Relaxed structures: PbSnO3

Hydrostatic pressure was applied to PbSnO3. The atoms and the lattice relaxed at each pressure.

PbSnO3 (Fd-3m), unstable to distortion according to a learned potential, relaxed in r2SCAN (our DFT code):
{"group": "Fd-3m", "origin": 2, "cell": {"a": 10.622}, "sites": [["O", "48f", 0.08, 0.375, 0.875], ["Pb", "16c", 0, 0, 0], ["Sn", "16d", 0, 0, 0.5]]}

PbSnO3 (Fd-3m), unstable to distortion according to a learned potential, relaxed in PBEsol (our DFT code):
{"group": "Fd-3m", "origin": 2, "cell": {"a": 10.615}, "sites": [["O", "48f", 0.0815, 0.375, 0.875], ["Pb", "16c", 0, 0, 0], ["Sn", "16d", 0, 0, 0.5]]}

PbSnO3 (Fd-3m), unstable to distortion according to a learned potential, relaxed in LDA (VASP):
{"group": "Fd-3m", "origin": 2, "cell": {"a": 10.527}, "sites": [["O", "48f", 0.0829, 0.375, 0.875], ["Pb", "16c", 0, 0, 0], ["Sn", "16d", 0, 0, 0.5]]}

PbSnO3 (Fd-3m), unstable to distortion according to a learned potential, relaxed in r2SCAN+SOC (our DFT code):
{"group": "Fd-3m", "origin": 2, "cell": {"a": 10.622}, "sites": [["O", "48f", 0.0798, 0.375, 0.875], ["Pb", "16c", 0, 0, 0], ["Sn", "16d", 0, 0, 0.5]]}

PbSnO3 (Fd-3m), unstable to distortion according to a learned potential, relaxed in HSE06 (our DFT code):
{"group": "Fd-3m", "origin": 2, "cell": {"a": 10.602}, "sites": [["O", "48f", 0.0806, 0.375, 0.875], ["Pb", "16c", 0, 0, 0], ["Sn", "16d", 0, 0, 0.5]]}

PbSnO3 (Fd-3m), unstable to distortion according to a learned potential, relaxed in HISS (our DFT code):
{"group": "Fd-3m", "origin": 2, "cell": {"a": 10.535}, "sites": [["O", "48f", 0.08, 0.375, 0.875], ["Pb", "16c", 0, 0, 0], ["Sn", "16d", 0, 0, 0.5]]}

PbSnO3 (Fd-3m), at 2 GPa, relaxed in r2SCAN (our DFT code):
{"group": "Fd-3m", "origin": 2, "cell": {"a": 10.572}, "sites": [["O", "48f", 0.0804, 0.375, 0.875], ["Pb", "16c", 0, 0, 0], ["Sn", "16d", 0, 0, 0.5]]}

PbSnO3 (Fd-3m), at 2 GPa, relaxed in PBEsol (our DFT code):
{"group": "Fd-3m", "origin": 2, "cell": {"a": 10.563}, "sites": [["O", "48f", 0.0819, 0.375, 0.875], ["Pb", "16c", 0, 0, 0], ["Sn", "16d", 0, 0, 0.5]]}

PbSnO3 (Fd-3m), at 2 GPa, relaxed in r2SCAN+SOC (our DFT code):
{"group": "Fd-3m", "origin": 2, "cell": {"a": 10.572}, "sites": [["O", "48f", 0.0802, 0.375, 0.875], ["Pb", "16c", 0, 0, 0], ["Sn", "16d", 0, 0, 0.5]]}

PbSnO3 (Fd-3m), at 2 GPa, relaxed in HSE06 (our DFT code):
{"group": "Fd-3m", "origin": 2, "cell": {"a": 10.553}, "sites": [["O", "48f", 0.0809, 0.375, 0.875], ["Pb", "16c", 0, 0, 0], ["Sn", "16d", 0, 0, 0.5]]}

PbSnO3 (Fd-3m), at 2 GPa, relaxed in HISS (our DFT code):
{"group": "Fd-3m", "origin": 2, "cell": {"a": 10.49}, "sites": [["O", "48f", 0.0803, 0.375, 0.875], ["Pb", "16c", 0, 0, 0], ["Sn", "16d", 0, 0, 0.5]]}

PbSnO3 (Fd-3m), at 4 GPa, relaxed in r2SCAN (our DFT code):
{"group": "Fd-3m", "origin": 2, "cell": {"a": 10.525}, "sites": [["O", "48f", 0.0807, 0.375, 0.875], ["Pb", "16c", 0, 0, 0], ["Sn", "16d", 0, 0, 0.5]]}

PbSnO3 (Fd-3m), at 4 GPa, relaxed in PBEsol (our DFT code):
{"group": "Fd-3m", "origin": 2, "cell": {"a": 10.513}, "sites": [["O", "48f", 0.0822, 0.375, 0.875], ["Pb", "16c", 0, 0, 0], ["Sn", "16d", 0, 0, 0.5]]}

PbSnO3 (Fd-3m), at 4 GPa, relaxed in r2SCAN+SOC (our DFT code):
{"group": "Fd-3m", "origin": 2, "cell": {"a": 10.525}, "sites": [["O", "48f", 0.0805, 0.375, 0.875], ["Pb", "16c", 0, 0, 0], ["Sn", "16d", 0, 0, 0.5]]}

PbSnO3 (Fd-3m), at 4 GPa, relaxed in HSE06 (our DFT code):
{"group": "Fd-3m", "origin": 2, "cell": {"a": 10.506}, "sites": [["O", "48f", 0.0812, 0.375, 0.875], ["Pb", "16c", 0, 0, 0], ["Sn", "16d", 0, 0, 0.5]]}

PbSnO3 (Fd-3m), at 4 GPa, relaxed in HISS (our DFT code):
{"group": "Fd-3m", "origin": 2, "cell": {"a": 10.448}, "sites": [["O", "48f", 0.0806, 0.375, 0.875], ["Pb", "16c", 0, 0, 0], ["Sn", "16d", 0, 0, 0.5]]}

PbSnO3 (Fd-3m), at 6 GPa, relaxed in r2SCAN (our DFT code):
{"group": "Fd-3m", "origin": 2, "cell": {"a": 10.481}, "sites": [["O", "48f", 0.0811, 0.375, 0.875], ["Pb", "16c", 0, 0, 0], ["Sn", "16d", 0, 0, 0.5]]}

PbSnO3 (Fd-3m), at 6 GPa, relaxed in PBEsol (our DFT code):
{"group": "Fd-3m", "origin": 2, "cell": {"a": 10.468}, "sites": [["O", "48f", 0.0825, 0.375, 0.875], ["Pb", "16c", 0, 0, 0], ["Sn", "16d", 0, 0, 0.5]]}

PbSnO3 (Fd-3m), at 6 GPa, relaxed in LDA (VASP):
{"group": "Fd-3m", "origin": 2, "cell": {"a": 10.397}, "sites": [["O", "48f", 0.0839, 0.375, 0.875], ["Pb", "16c", 0, 0, 0], ["Sn", "16d", 0, 0, 0.5]]}

PbSnO3 (Fd-3m), at 6 GPa, relaxed in r2SCAN+SOC (our DFT code):
{"group": "Fd-3m", "origin": 2, "cell": {"a": 10.481}, "sites": [["O", "48f", 0.0809, 0.375, 0.875], ["Pb", "16c", 0, 0, 0], ["Sn", "16d", 0, 0, 0.5]]}

PbSnO3 (Fd-3m), at 6 GPa, relaxed in HSE06 (our DFT code):
{"group": "Fd-3m", "origin": 2, "cell": {"a": 10.462}, "sites": [["O", "48f", 0.0815, 0.375, 0.875], ["Pb", "16c", 0, 0, 0], ["Sn", "16d", 0, 0, 0.5]]}

PbSnO3 (Fd-3m), at 6 GPa, relaxed in HISS (our DFT code):
{"group": "Fd-3m", "origin": 2, "cell": {"a": 10.407}, "sites": [["O", "48f", 0.0809, 0.375, 0.875], ["Pb", "16c", 0, 0, 0], ["Sn", "16d", 0, 0, 0.5]]}
